Relaxed structures: TiTaC2

In TiTaC2, every Ta atom was replaced by V, Nb or Hf. Each began in the structure of TiTaC2, and the atoms and the lattice relaxed within its symmetry.

TiTaC2 (R-3m), relaxed in PBEsol (VASP):
{"group": "R-3m", "cell": {"a": 3.097, "c": 15.114}, "sites": [["C", "6c", 0, 0, 0.2515], ["Ta", "3b", 0, 0, 0.5], ["Ti", "3a", 0, 0, 0]]}

TiTaC2 (R-3m), relaxed in rSCAN (VASP):
{"group": "R-3m", "cell": {"a": 3.113, "c": 15.199}, "sites": [["C", "6c", 0, 0, 0.2511], ["Ta", "3b", 0, 0, 0.5], ["Ti", "3a", 0, 0, 0]]}

TiVC2 (R-3m), relaxed in PBEsol (VASP):
{"group": "R-3m", "cell": {"a": 2.968, "c": 14.588}, "sites": [["C", "6c", 0, 0, 0.2469], ["Ti", "3a", 0, 0, 0], ["V", "3b", 0, 0, 0.5]]}

TiNbC2 (R-3m), relaxed in PBEsol (VASP):
{"group": "R-3m", "cell": {"a": 3.096, "c": 15.13}, "sites": [["C", "6c", 0, 0, 0.252], ["Nb", "3b", 0, 0, 0.5], ["Ti", "3a", 0, 0, 0]]}

TiHfC2 (R-3m), relaxed in PBEsol (VASP):
{"group": "R-3m", "cell": {"a": 3.159, "c": 15.392}, "sites": [["C", "6c", 0, 0, 0.2543], ["Hf", "3b", 0, 0, 0.5], ["Ti", "3a", 0, 0, 0]]}

TiHfC2 (R-3m), relaxed in rSCAN (VASP):
{"group": "R-3m", "cell": {"a": 3.176, "c": 15.483}, "sites": [["C", "6c", 0, 0, 0.2539], ["Hf", "3b", 0, 0, 0.5], ["Ti", "3a", 0, 0, 0]]}

TiVC2 (R-3m), held on the lattice of TiTaC2, relaxed in PBEsol (VASP):
{"group": "R-3m", "cell": {"a": 3.097, "c": 15.114}, "sites": [["C", "6c", 0, 0, 0.2468], ["Ti", "3a", 0, 0, 0], ["V", "3b", 0, 0, 0.5]]}
